Relaxed structures: AlAs

Films of AlAs with (110) faces were cut to different thicknesses. Each has the bulk's composition, and bare surfaces. The in-plane lattice was held at the bulk's, and all atoms relaxed.

The (110) surface of AlAs (F-43m), 4.1 Å film, relaxed in PBE (Quantum ESPRESSO):
4
Lattice="5.7337 0 0 0 4.0543 0 0 0 15.0255" pbc="T T F"
As 1.667 0 6.27
Al 2.633 2.027 7.266
Al 5.5 0 7.759
As 4.534 2.027 8.755

The (110) surface of AlAs (F-43m), 8.1 Å film, relaxed in PBE (Quantum ESPRESSO):
8
Lattice="5.7337 0 0 0 4.0543 0 0 0 19.0766" pbc="T T F"
As 1.415 0 6.255
Al 2.57 2.027 7.017
Al 0.166 0 8.398
As 4.45 2.027 8.582
As 1.583 0 10.494
Al 3.032 2.027 10.678
Al 5.437 0 12.059
As 4.282 2.027 12.822
